Magnetic moments of Gd6Os7Al16 (Fm-3m)

The starting structure is that of Sc6Os7Al16 (Fm-3m), with Sc replaced by Gd.

Method
VASP relaxed the atoms and the lattice in PBE+U, with PBE PAW potentials (Al, Gd, Os), a 520 eV cutoff, Gaussian smearing of 0.1 eV, U = 6 eV on Gd f and 4×4×4 k-points along the computed cell's own vectors. The spins are collinear and spin–orbit coupling is left out, so no moment has an orbital part. An atom's moment is the part within a sphere round it, so the atoms' moments needn't add up to the cell's. In a test, a search of spin orders like the one below ended with antiparallel spins for three in four known antiferromagnets, and with parallel ones for seven in eight ferromagnets.

Computing times, on virtual CPUs of a shared Intel Xeon server
Method | k-points | Work | Runs | Total CPU time
PBE+U (VASP) | 4×4×4 | 1 cell of 29 atoms, relaxed | 4 | 13 h
A total includes any relaxation, mostly from another method's geometry, and further runs for band edges, spin states, other properties or references, whose cells and meshes can differ.

The PBE+U formation energy is against the pure elements, each relaxed by the same method, and has no fitted corrections. In a test on known compounds, such values lay typically 0.05 eV per atom from measured enthalpies, and over 0.18 in one case of ten. It doesn't show whether the crystal is stable against other compounds.

Structure
The crystal is cubic (Fm-3m). Its 29-atom cell in fractional coordinates:
a, b, c = 8.984, 8.984, 8.984 Å; α, β, γ = 60°, 60°, 60°
Al 0.3802 0.3802 0.8594
Al 0.3802 0.8594 0.3802
Al 0.8594 0.3802 0.3802
Al 0.3802 0.3802 0.3802
Al 0.6198 0.6198 0.1406
Al 0.6198 0.1406 0.6198
Al 0.1406 0.6198 0.6198
Al 0.6198 0.6198 0.6198
Al 0.1703 0.1703 0.4892
Al 0.1703 0.4892 0.1703
Al 0.4892 0.1703 0.1703
Al 0.1703 0.1703 0.1703
Al 0.8297 0.8297 0.5108
Al 0.8297 0.5108 0.8297
Al 0.5108 0.8297 0.8297
Al 0.8297 0.8297 0.8297
Gd 0.2105 0.2105 0.7895
Gd 0.7895 0.2105 0.7895
Gd 0.2105 0.7895 0.7895
Gd 0.7895 0.7895 0.2105
Gd 0.2105 0.7895 0.2105
Gd 0.7895 0.2105 0.2105
Os 0.5 0.5 0.5
Os 0.5 0.5 0
Os 0 0.5 0
Os 0.5 0 0
Os 0 0 0.5
Os 0.5 0 0.5
Os 0 0.5 0.5

Spin moments in μB, in the same order of atoms:
PBE+U: 0.00 0.00 0.00 0.00 0.00 0.00 0.00 0.00 0.00 0.00 0.00 0.00 0.00 0.00 0.00 0.00 6.95 6.95 6.95 6.95 6.95 6.95 0.05 −0.03 −0.03 −0.03 −0.03 −0.03 −0.03

Results
Net spin moment of the 29-atom cell: PBE+U gives 44.26 μB
Formation energy: PBE+U gives −0.542 eV/atom
Volume: PBE+U gives 17.68 Å³ per atom

In PBE+U the state given has parallel spins, and no gap or one of under 0.1 eV. Its spins started with sizes of 7 μB on Gd. The crystal was first relaxed from a start with parallel spins, and two other patterns of signs were then tried at that geometry. The first state is the one given. The nearest other had antiparallel spins that don't cancel, with a net moment of 29.68 μB for this cell, and lay 5 meV per atom of Gd above it. So small a difference leaves the true order open. The relaxation kept the symmetry of the atoms and their starting spins. Any distortions of under 0.02 Å were then averaged out.